Relaxed structures: Sn3S5Se

Shear strain was applied to Sn3S5Se between [100] and [010]. The strain is the decrease of the right angle between them, in hundredths of a radian. Indices refer to the conventional cell of the ordered crystal (Cm). On the hexagonal axes of the simpler crystal in which S and Se aren't told apart, [010] is of the type <11-20>. Only the atoms relaxed in the strained cells.

Sn3S5Se (Cm), +0.75% shear strain between [100] and [010], relaxed in PBE+D3(BJ) (VASP):
9
Lattice="-0.0139 -3.6995 0 6.6768 1.8747 -0.0005 -2.0664 -0.0077 8.4175" pbc="T T T"
Sn 6.637 -1.825 0.007
S 1.756 -1.851 0.218
S -0.274 0.006 2.592
Sn 1.517 -1.844 2.799
Se 3.473 0.004 2.963
S 1.25 -1.836 5.382
Sn 3.062 0.012 5.633
S 4.859 -1.839 5.877
S 2.768 0.019 8.196

Sn3S5Se (Cm), +1.5% shear strain between [100] and [010], relaxed in PBE+D3(BJ) (VASP):
9
Lattice="-0.0277 -3.6995 0 6.6837 1.8998 -0.0005 -2.0664 -0.0155 8.4175" pbc="T T T"
Sn 6.631 -1.799 0.007
S 1.749 -1.853 0.218
S -0.274 0.012 2.592
Sn 1.51 -1.839 2.799
Se 3.473 0.009 2.963
S 1.243 -1.823 5.382
Sn 3.062 0.024 5.633
S 4.852 -1.829 5.877
S 2.768 0.038 8.196

Sn3S5Se (Cm), +2.25% shear strain between [100] and [010], relaxed in PBE+D3(BJ) (VASP):
9
Lattice="-0.0416 -3.6995 0 6.6907 1.9248 -0.0005 -2.0664 -0.0232 8.4175" pbc="T T T"
Sn 6.624 -1.774 0.007
S 1.742 -1.855 0.218
S -0.274 0.018 2.592
Sn 1.503 -1.833 2.799
Se 3.473 0.013 2.964
S 1.236 -1.809 5.382
Sn 3.062 0.036 5.633
S 4.845 -1.818 5.877
S 2.768 0.057 8.196
